Relaxed structures: Ba5V5O14

In Ba5V5O14, one V atom in 5 (site 2 of 3) was replaced by P or S. All runs used one cell of 24 atoms, in which the atoms and the lattice relaxed.

P substituting for V (site 2 of 3) in Ba5V5O14 (P-3m1), 1 in 5, spin-polarized, relaxed in r2SCAN:
24
Lattice="5.7681 0 0 -2.884 4.9953 0 0 0 12.8329" pbc="T T T"
Ba 0 0 0.003
V 2.884 1.665 1.352
O 1.51 0.872 1.964
O 4.258 0.872 1.964
O 2.884 3.251 1.964
Ba 0 3.33 2.744
P 0 0 4.299
O 0 1.432 5.156
O -1.644 4.279 5.156
O 1.644 4.279 5.156
Ba 2.884 1.665 5.781
V 0 0 6.744
Ba 0 3.33 7.67
O 1.348 0.778 7.903
O 4.421 0.778 7.903
O 2.884 3.439 7.903
V 0 0 9.231
Ba 2.884 1.665 9.884
O 0 1.709 10.42
O -1.404 4.141 10.42
O 1.404 4.141 10.42
V 0 3.33 11.11
O 2.884 1.665 12.475
O 0 3.33 12.791

P substituting for V (site 2 of 3) in Ba5V5O14 (P-3m1), 1 in 5, spin-polarized, relaxed in PBEsol (doubtful):
24
Lattice="5.7221 0 0 -2.861 4.9555 0 0 0 12.5157" pbc="T T T"
O 0 3.304 0.004
V 2.861 1.652 1.367
O 1.485 0.857 1.979
O 4.237 0.857 1.979
O 2.861 3.241 1.979
Ba 0 3.304 2.678
P 0 0 4.187
O 0 1.439 5.066
O -1.615 4.236 5.066
O 1.615 4.236 5.066
Ba 2.861 1.652 5.575
V 0 0 6.617
Ba 0 3.304 7.464
O 1.352 0.78 7.672
O 4.37 0.78 7.672
O 2.861 3.395 7.672
V 0 0 8.954
Ba 2.861 1.652 9.649
O 0 1.673 10.1
O -1.412 4.119 10.1
O 1.412 4.119 10.1
V 0 3.304 10.819
O 2.861 1.652 12.177
Ba 0 0 12.506

P substituting for V (site 2 of 3) in Ba5V5O14 (P-3m1), 1 in 5, spin-polarized, relaxed in HSE06:
24
Lattice="5.7913 0 0 -2.8957 5.0154 0 0 0 12.8809" pbc="T T T"
Ba 0 0 0.015
V 2.896 1.672 1.317
O 1.529 0.883 1.922
O 4.262 0.883 1.922
O 2.896 3.25 1.922
Ba 0 3.344 2.73
P 0 0 4.346
O 0 1.423 5.19
O -1.663 4.304 5.19
O 1.663 4.304 5.19
Ba 2.896 1.672 5.86
V 0 0 6.794
Ba 0 3.344 7.683
O 1.36 0.785 7.921
O 4.431 0.785 7.921
O 2.896 3.445 7.921
V 0 0 9.277
Ba 2.896 1.672 9.889
O 0 1.747 10.506
O -1.382 4.142 10.506
O 1.382 4.142 10.506
V 0 3.344 11.161
O 2.896 1.672 12.502
O 0 3.344 12.819

P substituting for V (site 2 of 3) in Ba5V5O14 (P-3m1), 1 in 5, spin-polarized, relaxed in HSEsol:
24
Lattice="5.7132 0 0 -2.8566 4.9478 0 0 0 12.6753" pbc="T T T"
Ba 0 0 0.014
V 2.857 1.649 1.33
O 1.498 0.865 1.936
O 4.215 0.865 1.936
O 2.857 3.218 1.936
Ba 0 3.299 2.731
P 0 0 4.225
O 0 1.417 5.08
O -1.63 4.239 5.08
O 1.63 4.239 5.08
Ba 2.857 1.649 5.735
V 0 0 6.652
Ba 0 3.299 7.541
O 1.345 0.777 7.786
O 4.368 0.777 7.786
O 2.857 3.394 7.786
V 0 0 9.119
Ba 2.857 1.649 9.731
O 0 1.71 10.335
O -1.376 4.093 10.335
O 1.376 4.093 10.335
V 0 3.299 10.992
O 2.857 1.649 12.315
O 0 3.299 12.646

S substituting for V (site 2 of 3) in Ba5V5O14 (P-3m1), 1 in 5, spin-polarized, relaxed in r2SCAN:
24
Lattice="5.7865 0 0 -2.8933 5.0113 0 0 0 12.8086" pbc="T T T"
O 0 3.341 0.082
V 2.893 1.67 1.426
O 1.514 0.874 2.037
O 4.273 0.874 2.037
O 2.893 3.263 2.037
Ba 0 3.341 2.629
S 0 0 4.202
O 0 1.392 4.959
O -1.688 4.315 4.959
O 1.688 4.315 4.959
Ba 2.893 1.67 5.874
V 0 0 6.706
O 1.36 0.785 7.839
O 4.427 0.785 7.839
O 2.893 3.441 7.839
Ba 0 3.341 7.975
V 0 0 9.212
Ba 2.893 1.67 9.932
O 0 1.694 10.36
O -1.426 4.164 10.36
O 1.426 4.164 10.36
V 0 3.341 11.165
O 2.893 1.67 12.531
Ba 0 0 12.79

S substituting for V (site 2 of 3) in Ba5V5O14 (P-3m1), 1 in 5, spin-polarized, relaxed in PBEsol (doubtful):
24
Lattice="5.7117 0 0 -2.8558 4.9465 0 0 0 12.5843" pbc="T T T"
O 0 3.298 0.045
V 2.856 1.649 1.411
O 1.474 0.851 2.017
O 4.237 0.851 2.017
O 2.856 3.244 2.017
Ba 0 3.298 2.616
S 0 0 4.132
O 0 1.399 4.92
O -1.644 4.247 4.92
O 1.644 4.247 4.92
Ba 2.856 1.649 5.772
V 0 0 6.601
O 1.354 0.782 7.734
O 4.358 0.782 7.734
O 2.856 3.383 7.734
Ba 0 3.298 7.752
V 0 0 8.994
Ba 2.856 1.649 9.733
O 0 1.667 10.161
O -1.413 4.113 10.161
O 1.413 4.113 10.161
V 0 3.298 10.916
O 2.856 1.649 12.294
Ba 0 0 12.543
